Relaxed structures: TiRh

Films of TiRh with (11-20) faces were cut to different thicknesses. Each has the bulk's composition, and bare surfaces. The in-plane lattice was held at the bulk's, and all atoms relaxed.

TiRh (P-6m2), relaxed in PBEsol (VASP):
{"group": "P-6m2", "cell": {"a": 2.856, "c": 4.129}, "sites": [["Rh", "1e", "2/3", "1/3", 0], ["Ti", "1b", 0, 0, 0.5]]}

The (11-20) surface of TiRh (P-6m2), 5.7 Å film, relaxed in PBEsol (VASP):
8
Lattice="4.1289 0 0 0 4.9464 0 0 0 17.2854" pbc="T T F"
Ti 2.064 0.905 6.473
Rh 0 2.399 6.732
Rh 0 0.014 7.83
Ti 2.064 3.278 7.992
Ti 2.064 0.804 9.294
Rh 0 2.487 9.455
Rh 0 4.872 10.553
Ti 2.064 3.378 10.812

The (11-20) surface of TiRh (P-6m2), 7.1 Å film, relaxed in PBEsol (VASP):
10
Lattice="4.1289 0 0 0 4.9464 0 0 0 18.7138" pbc="T T F"
Ti 2.064 0.866 6.544
Rh 0 2.397 6.687
Rh 0 0.032 7.906
Ti 2.064 3.259 7.896
Ti 2.064 0.879 9.357
Rh 0 2.5 9.357
Rh 0 0.032 10.807
Ti 2.064 3.259 10.818
Rh 0 2.397 12.027
Ti 2.064 0.866 12.17

The (11-20) surface of TiRh (P-6m2), 8.6 Å film, relaxed in PBEsol (VASP):
12
Lattice="4.1289 0 0 0 4.9464 0 0 0 20.1423" pbc="T T F"
Ti 2.064 0.897 6.45
Rh 0 2.358 6.765
Ti 2.064 3.313 7.934
Rh 0 4.926 7.856
Ti 2.064 0.88 9.222
Rh 0 2.466 9.45
Rh 0 4.939 10.692
Ti 2.064 3.353 10.92
Ti 2.064 0.839 12.208
Rh 0 2.453 12.287
Rh 0 4.831 13.377
Ti 2.064 3.37 13.692

The (11-20) surface of TiRh (P-6m2), 10.0 Å film, relaxed in PBEsol (VASP):
14
Lattice="4.1289 0 0 0 4.9464 0 0 0 21.5708" pbc="T T F"
Ti 2.064 0.864 6.479
Rh 0 2.377 6.715
Rh 0 0.006 7.882
Ti 2.064 3.256 7.898
Ti 2.064 0.845 9.219
Rh 0 2.49 9.401
Rh 0 0.041 10.785
Ti 2.064 3.368 10.785
Rh 0 2.49 12.17
Ti 2.064 0.845 12.352
Rh 0 0.006 13.688
Ti 2.064 3.256 13.673
Rh 0 2.377 14.856
Ti 2.064 0.864 15.092
